Crystal record: Li2PbSnS2Se2 (P-421m)

Li2PbSnS2Se2 was derived from Li2PbSnS2Se2 (C2) by rearranging the S and Se atoms into a pattern of space group P21.

Method
We optimised the atoms and lattice with plane-wave HSE06 in VASP, keeping the symmetry. For comparison we relaxed it with r2SCAN (VASP) and the machine-learned potential PET-OMat-S.

Computing times, on virtual CPUs of a shared Intel Xeon server
Method | k-points | One run
HSE06 (VASP) | 3×3×2 | 9.6 min on 16 CPUs
r2SCAN (VASP) | 4×4×3 | 5.5 min on 2 CPUs
r2SCAN+rVV10 (VASP) | 4×4×3 | 6.1 min on 1 CPU
PBE0 (VASP) | 2×2×2 | 2.9 min on 16 CPUs
PET-OMat-S | n/a | under 1 s on 1 CPU
One run is the wall time to compute the 16-atom cell from scratch, at fixed geometry with those k-points, plus any analysis of its bands, orbitals and charges, which differs between methods. Semilocal runs correct the energies, forces and stresses of HSE06 (VASP) for a coarse k-mesh, and a single run's time leaves them out.

Spin-orbit coupling is left out of the properties listed below, though the crystal holds Pb. The formation energy's elemental references include the S8 molecule. The HSE06 k-mesh is coarse, which can put its gap about 0.05 eV off.

Properties
Band gap (eV): HSE06 gives 2.59, r2SCAN gives 2.10
Formation energy (eV/atom): HSE06 gives −0.864, r2SCAN gives −0.930, PET-OMat-S gives −0.794
Volume per atom (Å³): HSE06 gives 25.35, r2SCAN gives 25.18, PET-OMat-S gives 26.10
Bulk modulus (GPa): PET-OMat-S gives 27

In HSE06 the gap is indirect; the valence edge is mainly Se p and S p. PBE0 typically makes a semiconductor's gap 0.5 eV too wide. The hybrid PBE0 in the program VASP disagrees on the band gap, giving 3.28 eV.

Stability
At 0 K, PET-OMat-S finds no imaginary vibration in a supercell of 64 atoms.

Structure
data_Li2PbSnS2Se2
_symmetry_space_group_name_H-M 'P-421m'
_symmetry_Int_Tables_number 113
_cell_length_a 6.574
_cell_length_b 6.574
_cell_length_c 9.382
_cell_angle_alpha 90
_cell_angle_beta 90
_cell_angle_gamma 90
loop_
_atom_site_label
_atom_site_fract_x
_atom_site_fract_y
_atom_site_fract_z
Li1 0 0 0.5
Li2 0 0 0
S1 0.2997 0.2003 0.0768
Se1 0.2316 0.2684 0.6217
Sn1 0.5 0 0.2411
Pb1 0 0.5 0.1785